Crystal record: Ba2SiO2S2 (P21/m)

This crystal was modelled from Ba2GeO2S2 (P21/m) by replacing Ge by Si.

We optimised the atoms and lattice with plane-wave r2SCAN in VASP, keeping the symmetry. We then ran G0W0@r2SCAN (VASP) on the result. For comparison we relaxed it with PBEsol (VASP).

Computing times, on virtual CPUs of a shared Intel Xeon server
Method | k-points | One run
r2SCAN (VASP) | 4×4×3 | 5.8 min on 4 CPUs
PBEsol (VASP) | 4×4×3 | 4.5 min on 2 CPUs
mBJ (VASP) | 4×4×3 | 9.3 min on 2 CPUs
HSE06 (VASP) | 2×2×2 | 2.9 min on 8 CPUs
G0W0@r2SCAN (VASP) | 3×2×2 | 40 min on 16 CPUs
evGW0@r2SCAN (VASP) | 2×2×1 | 11 min on 16 CPUs
One run is the wall time to compute the 14-atom cell from scratch, at fixed geometry with those k-points, plus any analysis of its bands, orbitals and charges, which differs between methods.

The G0W0@r2SCAN k-mesh misses a band edge, which was reached by a step of 0.13 eV along the r2SCAN bands. The formation energy's elemental references include the S8 molecule.

data_Ba2SiO2S2
_symmetry_space_group_name_H-M 'P21/m'
_symmetry_Int_Tables_number 11
_cell_length_a 6.562
_cell_length_b 6.145
_cell_length_c 8.068
_cell_angle_alpha 90
_cell_angle_beta 108.25
_cell_angle_gamma 90
loop_
_atom_site_label
_atom_site_fract_x
_atom_site_fract_y
_atom_site_fract_z
O1 0.0598 0.0335 0.7477
S1 0.4077 0.25 0.6278
S2 0.3652 0.25 0.0688
Si1 0.2115 0.25 0.7937
Ba1 0.1897 0.75 0.0268
Ba2 0.7753 0.25 0.4454

Si has 2 O at 1.63 and 2 S at 2.13 Å.

At 0 K, the machine-learned potential MACE-MPA-0 finds no imaginary vibration in a supercell of 56 atoms.

Property | r2SCAN | G0W0@r2SCAN | PBEsol
Band gap (eV) | 3.65 | 5.16 | 3.05
Formation energy (eV/atom) | −2.596 | n/a | −2.395
Volume per atom (Å³) | 22.07 | n/a | 21.28
Harmonic-mean electron mass (m_e) | 0.693 | n/a | 0.670
Harmonic-mean hole mass (m_e) | n/a | n/a | 1.20

In r2SCAN the gap is direct; the valence edge is mainly S p; the conduction edge is mainly Ba d. The self-consistent evGW0@r2SCAN in the program VASP gives a band gap of 5.22 eV.